Monoclinic Na2Ga2S3Se from first principles

This crystal was modelled from Ag2Ga2S3Se (C2) by replacing Ag by Na.

Method
We optimised the atoms and lattice with plane-wave HSE06 in our DFT code, keeping the symmetry. For comparison we relaxed it with r2SCAN (our DFT code) and the machine-learned potential PET-OMAD-S.

Computing times, on virtual CPUs of a shared AMD EPYC server
Method | k-points | One run
HSE06 (our DFT code) | 4×4×4 | 90 s on 2 CPUs
r2SCAN (our DFT code) | 5×5×5 | 88 s on 1 CPU
r2SCAN+rVV10 (VASP) | 5×5×5 | not given
HISS (our DFT code) | 3×3×3 | 77 s on 1 CPU
PET-OMAD-S | n/a | under 1 s on 1 CPU
One run is the wall time to compute the 8-atom cell from scratch, at fixed geometry with those k-points, plus any analysis of its bands, orbitals and charges, which differs between methods. Semilocal runs correct the energies, forces and stresses of HSE06 (our DFT code) and HISS (our DFT code) for a coarse k-mesh, and a single run's time leaves them out.

The cell's proportions changed by 32% as it relaxed. The formation energy's elemental references include the S8 molecule.

Structure
The crystal is monoclinic (C2). Its primitive cell in fractional coordinates:
a, b, c = 6.476, 6.476, 6.404 Å; α, β, γ = 118.46°, 118.46°, 58.46°
S 0.702 0.298 0.5
S 0.0154 0.4845 0.3161
S 0.5155 0.9846 0.6839
Ga 0.6435 0.6117 0.3829
Ga 0.3883 0.3565 0.6171
Se 0.3175 0.6825 0
Na 0.134 0.1377 0.8767
Na 0.8623 0.866 0.1233

Na has 3 S at 2.76 to 2.79 and 1 Se at 2.90 Å; Ga has 3 S at 2.28 to 2.29 and 1 Se at 2.41 Å.

Properties
Property | HSE06 | r2SCAN | PET-OMAD-S
Band gap (eV) | 3.53 | 3.04 | n/a
Formation energy (eV/atom) | −1.061 | −1.117 | −0.928
Volume per atom (Å³) | 23.97 | 23.60 | 23.39
Bulk modulus (GPa) | n/a | n/a | 32
Harmonic-mean electron mass (m_e) | n/a | 0.289 | n/a
Harmonic-mean hole mass (m_e) | n/a | 0.65 | n/a

In HSE06 the gap is direct.

Stability
At 0 K, HSE06 finds no imaginary vibration at the zone centre, though PET-OMAD-S finds it unstable, with imaginary vibration in a supercell of 64 atoms (down to 27i cm⁻¹).